Relaxed structures: InSb

Films of InSb with (110) faces were cut to different thicknesses. Each has the bulk's composition, and bare surfaces. The in-plane lattice was held at the bulk's, and all atoms relaxed.

The (110) surface of InSb (F-43m), 4.6 Å film, relaxed in r2SCAN (VASP):
4
Lattice="6.5579 0 0 0 4.6371 0 0 0 15.2967" pbc="T T F"
Sb 1.888 0 6.173
In 3.03 2.319 7.325
In 6.309 0 7.972
Sb 5.167 2.319 9.123
